Relaxed structures: Sr2ZrTiO6

In Sr2ZrTiO6, a fraction x of the Sr atoms was replaced by Ca. Every composition used one cell of 10 atoms with 2 of these sites, and the atoms and the lattice relaxed.

Sr2ZrTiO6 (I4/m), relaxed in LDA (VASP):
{"group": "I4/m", "cell": {"a": 5.565, "c": 8.03}, "sites": [["O", "4e", 0, 0, 0.2428], ["O", "8h", 0.1938, 0.2904, 0], ["Sr", "4d", 0, 0.5, 0.25], ["Ti", "2a", 0, 0, 0], ["Zr", "2b", 0, 0, 0.5]]}

SrCaZrTiO6 (I-4), unstable to distortion according to a learned potential, relaxed in LDA (VASP):
{"group": "I-4", "cell": {"a": 5.487, "c": 8.002}, "sites": [["Ca", "2c", 0, 0.5, 0.25], ["O", "4e", 0, 0, 0.2429], ["O", "8g", 0.1795, 0.3042, 0.0124], ["Sr", "2d", 0, 0.5, 0.75], ["Ti", "2a", 0, 0, 0], ["Zr", "2b", 0, 0, 0.5]]}

Ca2ZrTiO6 (I4/m), unstable to distortion according to a learned potential, relaxed in LDA (VASP):
{"group": "I4/m", "cell": {"a": 5.431, "c": 7.936}, "sites": [["Ca", "4d", 0, 0.5, 0.25], ["O", "4e", 0, 0, 0.2427], ["O", "8h", 0.1695, 0.3141, 0], ["Ti", "2a", 0, 0, 0], ["Zr", "2b", 0, 0, 0.5]]}
